Relaxed structures: PdNi6AuIn4

Biaxial strain was applied to PdNi6AuIn4 in the (001) plane. Positive strain is tensile. Indices refer to the conventional cell of the ordered crystal (Pmm2). The atoms and the rest of the lattice relaxed, so that the only stress is the imposed one.

PdNi6AuIn4 (Pmm2), -0.8% biaxial strain in the (001) plane, relaxed in PBE:
{"group": "Pmm2", "cell": {"a": 4.384, "b": 5.151, "c": 8.947}, "sites": [["Au", "1c", 0.5, 0, 0.6691], ["In", "1a", 0, 0, 0.0003], ["In", "1c", 0.5, 0, 0.3535], ["In", "1d", 0.5, 0.5, 0.1675], ["In", "1d", 0.5, 0.5, 0.8091], ["Ni", "1a", 0, 0, 0.5051], ["Ni", "1b", 0, 0.5, 0.9948], ["Ni", "2g", 0, 0.2473, 0.7461], ["Ni", "2g", 0, 0.2499, 0.2537], ["Pd", "1b", 0, 0.5, 0.501]]}

PdNi6AuIn4 (Pmm2), +0.8% biaxial strain in the (001) plane, relaxed in PBE:
{"group": "Pmm2", "cell": {"a": 4.455, "b": 5.234, "c": 8.816}, "sites": [["Au", "1c", 0.5, 0, 0.6733], ["In", "1a", 0, 0, 0], ["In", "1c", 0.5, 0, 0.3526], ["In", "1d", 0.5, 0.5, 0.1713], ["In", "1d", 0.5, 0.5, 0.8023], ["Ni", "1a", 0, 0, 0.505], ["Ni", "1b", 0, 0.5, 0.9954], ["Ni", "2g", 0, 0.2477, 0.7465], ["Ni", "2g", 0, 0.2498, 0.2531], ["Pd", "1b", 0, 0.5, 0.5009]]}

PdNi6AuIn4 (Pmm2), +1.6% biaxial strain in the (001) plane, relaxed in PBE:
{"group": "Pmm2", "cell": {"a": 4.49, "b": 5.275, "c": 8.755}, "sites": [["Au", "1c", 0.5, 0, 0.6755], ["In", "1a", 0, 0, 0.9999], ["In", "1c", 0.5, 0, 0.3522], ["In", "1d", 0.5, 0.5, 0.1733], ["In", "1d", 0.5, 0.5, 0.7986], ["Ni", "1a", 0, 0, 0.5049], ["Ni", "1b", 0, 0.5, 0.9956], ["Ni", "2g", 0, 0.2479, 0.7467], ["Ni", "2g", 0, 0.2498, 0.2529], ["Pd", "1b", 0, 0.5, 0.5009]]}

PdNi6AuIn4 (Pmm2), +1.6% biaxial strain in the (001) plane, other dimensions held, relaxed in PBE:
{"group": "Pmm2", "cell": {"a": 4.49, "b": 5.275, "c": 8.88}, "sites": [["Au", "1c", 0.5, 0, 0.6734], ["In", "1a", 0, 0, 0.0001], ["In", "1c", 0.5, 0, 0.3536], ["In", "1d", 0.5, 0.5, 0.1716], ["In", "1d", 0.5, 0.5, 0.8003], ["Ni", "1a", 0, 0, 0.5052], ["Ni", "1b", 0, 0.5, 0.9953], ["Ni", "2g", 0, 0.2474, 0.7465], ["Ni", "2g", 0, 0.2499, 0.2533], ["Pd", "1b", 0, 0.5, 0.5011]]}
